Relaxed structures: NiFe

In NiFe, a fraction x of the Ni atoms was replaced by Pt. Every composition used one cell of 6 atoms with 3 of these sites, and the atoms and the lattice relaxed.

NiFe (C2/m), spin-polarized, relaxed in PBE:
{"group": "C2/m", "cell": {"a": 4.359, "b": 2.515, "c": 4.382, "beta": 109.4}, "sites": [["Fe", "2a", 0, 0, 0], ["Ni", "2d", 0, 0.5, 0.5]]}

Ni2PtFe3 (C2/m), spin-polarized, relaxed in PBE:
{"group": "C2/m", "cell": {"a": 4.473, "b": 7.754, "c": 4.502, "beta": 109.18}, "sites": [["Fe", "2a", 0, 0, 0], ["Fe", "4g", 0, 0.3286, 0], ["Ni", "4h", 0, 0.1665, 0.5], ["Pt", "2d", 0, 0.5, 0.5]]}
